Crystal record: ZrSn2Se6 (P-31m)

The starting structure is that of SnSe2 (P-3m1), with 1/3 of the Sn replaced by Zr in one ordered arrangement.

How was it computed?
We optimised the atoms and lattice with plane-wave r2SCAN+D3(BJ) in VASP, keeping the symmetry. We then ran the hybrid HSE06+D3(BJ) (VASP) and PBEsol+SOC (VASP) on the result. For comparison we relaxed it with rev-vdW-DF2 (VASP).

Computing times, on virtual CPUs of a shared Intel Xeon server
Method | k-points | One run
r2SCAN+D3(BJ) (VASP) | 5×5×5 | not given
r2SCAN+D3(BJ) (GPAW) | 5×5×5 | 2.2 min on 4 CPUs
rev-vdW-DF2 (VASP) | 5×5×5 | not given
PBEsol+SOC (VASP) | 5×5×5 | not given
MS-PBEl (VASP) | 5×5×5 | not given
SCAN (GPAW) | 5×5×5 | 5.7 min on 2 CPUs
HSE06+D3(BJ) (VASP) | 6×6×6 | not given
One run is the wall time to compute the 9-atom cell from scratch, at fixed geometry with those k-points, plus any analysis of its bands, orbitals and charges, which differs between methods. HSE06+D3(BJ) (VASP) takes its exact exchange from every second k-point along each axis.

The density of states is a broadened average over interpolated bands, and can be 20% or more from the value at the Fermi level itself.

Where are the atoms?
The crystal is trigonal (P-31m). Its primitive cell in POSCAR format:
ZrSn2Se6
1.0
6.6325 0 0
-3.3163 5.7439 0
0 0 6.2789
Se Zr Sn
6 1 2
Direct
0.3347 0.3347 0.7493
0 0.3347 0.2507
0 0.6653 0.7493
0.6653 0.6653 0.2507
0.6653 0 0.7493
0.3347 0 0.2507
0 0 0
0.6667 0.3333 0
0.3333 0.6667 0

What does the calculation predict?
Property | r2SCAN+D3(BJ) | HSE06+D3(BJ) | rev-vdW-DF2 | PBEsol+SOC
Band gap (eV) | 0.28 | 0.74 | 0.00 | 0.00
Formation energy (eV/atom) | −0.746 | n/a | −0.604 | n/a
Volume per atom (Å³) | 26.58 | n/a | 26.24 | n/a
Density of states at E_F (states/eV per atom) | n/a | n/a | 0.29 | 0.21